In6PSb5 (C2)

The starting structure is that of InSb (F-43m), with 1/6 of the Sb replaced by P in one ordered arrangement.

The geometry is from r2SCAN (VASP, 450 eV cutoff) under symmetry constraints. Single-point runs followed with the hybrid HSE06 (VASP). Values from PBEsol (VASP) follow a separate relaxation.

Computing times, on virtual CPUs of a shared Intel Xeon server
Method | k-points | One run
r2SCAN (VASP) | 5×5×3 | not given
r2SCAN (GPAW) | 5×5×3 | 9.5 min on 8 CPUs
PBEsol (VASP) | 5×5×3 | not given
MS-PBEl (VASP) | 5×5×3 | not given
HSE06 (VASP) | 3×3×2 | not given
One run is the wall time to compute the 12-atom cell from scratch, at fixed geometry with those k-points, plus any analysis of its bands, orbitals and charges, which differs between methods. Semilocal runs correct the energies, forces and stresses of HSE06 (VASP) for a coarse k-mesh, and a single run's time leaves them out.

Spin-orbit coupling is left out of the properties listed below, though the crystal holds Sb. The formation energy's elemental references include orthorhombic P. The HSE06 k-mesh is coarse, which can put its gap about 0.1 eV off.

The crystal is monoclinic (C2). Its primitive cell in POSCAR format:
In6PSb5
1.0
7.2024 -3.217 -0.0018
7.2024 3.217 -0.0018
-2.8831 0 8.6606
P In Sb
1 6 5
Direct
0.581 0.419 0
0.6561 0.0326 0.9238
0.3475 0.6502 0.2338
0.9674 0.3439 0.0762
0.0052 0.3247 0.5834
0.6753 0.9948 0.4166
0.3498 0.6525 0.7662
0.9172 0.7493 0.1602
0.581 0.419 0.5
0.2495 0.0807 0.3258
0.2507 0.0828 0.8398
0.9193 0.7505 0.6742

Property | Method and value
Band gap (eV) | r2SCAN gives 0.07, HSE06 gives 0.32, PBEsol gives 0.00
Formation energy (eV/atom) | r2SCAN gives −0.248, PBEsol gives −0.080
Volume per atom (Å³) | r2SCAN gives 33.44, PBEsol gives 32.93
Bulk modulus (GPa) | PBEsol gives 46

The r2SCAN gap is so narrow that the bands may be crossed or inverted.

At 0 K, PBEsol finds no imaginary vibration at the zone centre.